Relaxed structures: RhO2

The crystal structure of RhO2 was changed from rutile to fluorite or anatase. The composition was held, and the atoms and the lattice relaxed within each structure's symmetry.

RhO2 (I41/amd), relaxed in PBEsol (VASP):
{"group": "I4_1/amd", "origin": 2, "cell": {"a": 3.843, "c": 9.5}, "sites": [["O", "8e", 0, 0.25, 0.0837], ["Rh", "4a", 0, 0.25, 0.875]]}
